Relaxed structures: BeZn3O4

One point defect at a time was put into BeZn3O4: Be vacancy; O vacancy; Zn vacancy (site 1 of 2). The perfect cell has 32 atoms. Its lattice was held, and the atoms relaxed.

BeZn3O4 (I-42m), relaxed in PBEsol (Quantum ESPRESSO):
{"group": "I-42m", "cell": {"a": 4.373, "c": 8.624}, "sites": [["Be", "2a", 0, 0, 0], ["O", "8i", 0.2195, 0.2195, 0.8885], ["Zn", "2b", 0, 0, 0.5], ["Zn", "4d", 0, 0.5, 0.25]]}

A neutral Be vacancy in BeZn3O4 (I-42m), 32-atom cell, spin-polarized, relaxed in PBEsol (Quantum ESPRESSO):
{"group": "I-4m2", "cell": {"a": 6.185, "c": 17.247}, "sites": [["Be", "2b", 0, 0, 0.5], ["Be", "2c", 0, 0.5, 0.25], ["Be", "2d", 0, 0.5, 0.75], ["O", "8i", 0, 0.2183, 0.4432], ["O", "8i", 0, 0.2508, 0.9366], ["O", "8i", 0, 0.2761, 0.6969], ["O", "8i", 0, 0.283, 0.1938], ["Zn", "4e", 0, 0, 0.2473], ["Zn", "4f", 0, 0.5, 0.002], ["Zn", "16j", 0.2481, 0.2487, 0.6259]]}

A neutral O vacancy in BeZn3O4 (I-42m), 32-atom cell, relaxed in PBEsol (Quantum ESPRESSO):
31
Lattice="4.3731 -4.3731 0 -4.3731 -4.3731 0 -4.3731 0 -8.6235" pbc="T T T"
Zn -2.212 -6.585 -8.588
Be -4.417 -4.417 -8.565
Zn -2.185 -2.185 -8.601
O -0.983 -3.439 -7.691
O -3.439 -0.983 -7.691
O -3.46 -5.404 -7.598
O -5.404 -3.46 -7.598
Zn -2.203 -4.384 -6.483
Zn -4.384 -2.203 -6.483
Zn -4.28 -6.76 -6.359
Zn -6.76 -4.28 -6.359
O -5.6 -5.6 -5.342
O -1.229 -5.602 -5.269
O -3.151 -3.151 -5.278
Zn 0.156 -4.218 -4.546
Zn -4.39 -4.39 -4.375
Be -2.171 -2.171 -4.353
Be -1.976 -6.349 -4.114
O 1.219 -5.547 -3.416
O -1.174 -3.154 -3.416
O -1.224 -7.514 -3.347
O -3.141 -5.597 -3.347
Zn 0.05 -6.516 -2.168
Zn -2.143 -4.323 -2.168
Zn 2.155 -4.37 -2.142
Zn 0.003 -2.219 -2.142
O -0.97 -5.343 -0.971
O -3.424 -3.424 -0.995
O -0.993 -0.993 -0.981
O 0.932 -3.442 -0.918
Be -0.025 -0.025 -0.022

A neutral Zn vacancy (site 1 of 2) in BeZn3O4 (I-42m), 32-atom cell, spin-polarized, relaxed in PBEsol (Quantum ESPRESSO):
{"group": "I-4m2", "cell": {"a": 6.185, "c": 17.247}, "sites": [["Be", "4e", 0, 0, 0.2503], ["Be", "4f", 0, 0.5, 0.504], ["O", "8i", 0, 0.218, 0.195], ["O", "8i", 0, 0.2201, 0.6937], ["O", "8i", 0, 0.2792, 0.9429], ["O", "8i", 0, 0.3117, 0.4386], ["Zn", "2a", 0, 0, 0], ["Zn", "2c", 0, 0.5, 0.25], ["Zn", "2d", 0, 0.5, 0.75], ["Zn", "16j", 0.2476, 0.25, 0.3752]]}
